Relaxed structures: AuBi

The outermost plane of Bi on both faces of a (10-10) film of AuBi was replaced by Sn, Sb or Pb. The film has 12 atoms in its cell. They relaxed, at the in-plane lattice that an earlier step gave it.

A (10-10) film of AuBi, about 12 Å thick, relaxed in PBEsol:
12
Lattice="4.5747 0 0 0 5.5203 0 0 0 23.5669" pbc="T T F"
Bi 0 1.38 6.709
Au 2.287 2.761 7.847
Au 2.287 5.519 7.847
Bi 0 4.14 8.957
Bi 2.287 1.38 10.604
Au 0 0 11.783
Au 0 2.76 11.783
Bi 2.287 4.14 12.963
Bi 0 1.38 14.61
Au 2.287 0.001 15.72
Au 2.287 2.759 15.72
Bi 0 4.14 16.858

A (10-10) film of AuBi, about 12 Å thick, relaxed in r2SCAN:
12
Lattice="4.5747 0 0 0 5.5203 0 0 0 23.5669" pbc="T T F"
Bi 0 1.38 6.566
Au 2.287 0.002 7.729
Au 2.287 2.758 7.729
Bi 0 4.14 8.845
Bi 2.287 1.38 10.59
Au 0 0 11.783
Au 0 2.76 11.783
Bi 2.287 4.14 12.977
Bi 0 1.38 14.722
Au 2.287 2.762 15.837
Au 2.287 5.519 15.837
Bi 0 4.14 17.001

A (10-10) film of AuBi, about 12 Å thick, with Sn for the outermost Bi, relaxed in PBEsol:
12
Lattice="4.5747 0 0 0 5.5203 0 0 0 23.1497" pbc="T T F"
Sn 0 1.38 6.641
Au 2.287 0.007 7.603
Au 2.287 2.753 7.603
Bi 0 4.14 8.77
Bi 2.287 1.38 10.351
Au 0 0 11.575
Au 0 2.76 11.575
Bi 2.287 4.14 12.798
Bi 0 1.38 14.38
Au 2.287 2.767 15.547
Au 2.287 5.513 15.547
Sn 0 4.14 16.508

A (10-10) film of AuBi, about 12 Å thick, with Sn for the outermost Bi, relaxed in r2SCAN:
12
Lattice="4.5747 0 0 0 5.5203 0 0 0 23.1497" pbc="T T F"
Sn 0 1.38 6.412
Au 2.287 0.015 7.456
Au 2.287 2.746 7.456
Bi 0 4.14 8.589
Bi 2.287 1.38 10.352
Au 0 0 11.575
Au 0 2.76 11.575
Bi 2.287 4.14 12.797
Bi 0 1.38 14.561
Au 2.287 2.775 15.694
Au 2.287 5.506 15.694
Sn 0 4.14 16.738

A (10-10) film of AuBi, about 12 Å thick, with Sb for the outermost Bi, relaxed in PBEsol:
12
Lattice="4.5747 0 0 0 5.5203 0 0 0 23.1497" pbc="T T F"
Sb 0 1.38 6.634
Au 2.287 0.005 7.61
Au 2.287 2.755 7.61
Bi 0 4.14 8.738
Bi 2.287 1.38 10.397
Au 0 0 11.575
Au 0 2.76 11.575
Bi 2.287 4.14 12.753
Bi 0 1.38 14.412
Au 2.287 2.765 15.54
Au 2.287 5.516 15.54
Sb 0 4.14 16.516

A (10-10) film of AuBi, about 12 Å thick, with Sb for the outermost Bi, relaxed in r2SCAN:
12
Lattice="4.5747 0 0 0 5.5203 0 0 0 23.1497" pbc="T T F"
Sb 0 1.38 6.482
Au 2.287 0.007 7.48
Au 2.287 2.753 7.48
Bi 0 4.14 8.609
Bi 2.287 1.38 10.387
Au 0 0 11.575
Au 0 2.76 11.575
Bi 2.287 4.14 12.763
Bi 0 1.38 14.541
Au 2.287 2.767 15.669
Au 2.287 5.513 15.669
Sb 0 4.14 16.667

A (10-10) film of AuBi, about 12 Å thick, with Pb for the outermost Bi, relaxed in PBEsol:
12
Lattice="4.5747 0 0 0 5.5203 0 0 0 23.1497" pbc="T T F"
Pb 0 1.38 6.432
Au 2.287 0.005 7.62
Au 2.287 2.756 7.62
Bi 0 4.14 8.727
Bi 2.287 1.38 10.364
Au 0 0 11.575
Au 0 2.76 11.575
Bi 2.287 4.14 12.785
Bi 0 1.38 14.423
Au 2.287 2.765 15.53
Au 2.287 5.516 15.53
Pb 0 4.14 16.718

A (10-10) film of AuBi, about 12 Å thick, with Pb for the outermost Bi, relaxed in r2SCAN:
12
Lattice="4.5747 0 0 0 5.5203 0 0 0 23.1497" pbc="T T F"
Pb 0 1.38 6.214
Au 2.287 0.012 7.473
Au 2.287 2.748 7.473
Bi 0 4.14 8.551
Bi 2.287 1.38 10.361
Au 0 0 11.575
Au 0 2.76 11.575
Bi 2.287 4.14 12.789
Bi 0 1.38 14.599
Au 2.287 2.772 15.677
Au 2.287 5.508 15.677
Pb 0 4.14 16.936
